MgY5Sc4 (P4/mmm)

The starting structure is a calculated one from the Alexandria database (agm003640243).

The geometry is from PBEsol (our DFT code, 420 eV cutoff) under symmetry constraints. Single-point runs followed with the hybrid HSE06 (our DFT code) and the hybrid HISS (our DFT code). Values from the machine-learned potential MACE-MPA-0 follow a separate relaxation.

Computing times, on virtual CPUs of a shared AMD EPYC server
Method | k-points | One run
PBEsol (our DFT code) | 10×10×2 | 59 s on 1 CPU
r2SCAN (VASP) | 10×10×2 | not given
HSE06 (our DFT code) | 10×10×2 | 82 s on 8 CPUs
HISS (our DFT code) | 10×10×2 | 2 min on 8 CPUs
MACE-MPA-0 | n/a | under 1 s on 1 CPU
One run is the wall time to compute the 10-atom cell from scratch, at fixed geometry with those k-points, plus any analysis of its bands, orbitals and charges, which differs between methods.

HSE06 tends to make a metal's bands too wide and its moments too large, so a GGA is often nearer to measurement. HISS tends to make a metal's bands too wide and its moments too large, so a GGA is often nearer to measurement. HISS is a doubly range-separated hybrid on PBE, with exact exchange only at middle range. The density of states is a broadened average over interpolated bands, and can be 20% or more from the value at the Fermi level itself.

Property | Method and value
Formation energy (eV/atom) | PBEsol gives 0.030, MACE-MPA-0 gives 0.030
Volume per atom (Å³) | PBEsol gives 27.10, MACE-MPA-0 gives 28.47
Bulk modulus (GPa) | PBEsol gives 46, MACE-MPA-0 gives 42
Density of states at E_F (states/eV per atom) | PBEsol gives 1.63, HSE06 gives 1.33, HISS gives 1.23
Shear modulus (GPa) | PBEsol gives 21, MACE-MPA-0 gives 22
Debye temperature from elasticity (K) | PBEsol gives 254, MACE-MPA-0 gives 261
Highest phonon at Γ (cm⁻¹) | PBEsol gives 214, MACE-MPA-0 gives 185

It has no band gap in PBEsol, and the states at the Fermi level are mainly Y d and Sc d. It has none in HSE06 or HISS either.

At 0 K, PBEsol finds no imaginary vibration at the zone centre. In PBEsol it is unstable against its elements.

data_MgY5Sc4
_symmetry_space_group_name_H-M 'P4/mmm'
_symmetry_Int_Tables_number 123
_cell_length_a 3.444
_cell_length_b 3.444
_cell_length_c 22.846
_cell_angle_alpha 90
_cell_angle_beta 90
_cell_angle_gamma 90
loop_
_atom_site_label
_atom_site_fract_x
_atom_site_fract_y
_atom_site_fract_z
Mg1 0.5 0.5 0.5
Sc1 0.5 0.5 0.1003
Sc2 0.5 0.5 0.3006
Y1 0 0 0
Y2 0 0 0.2002
Y3 0 0 0.4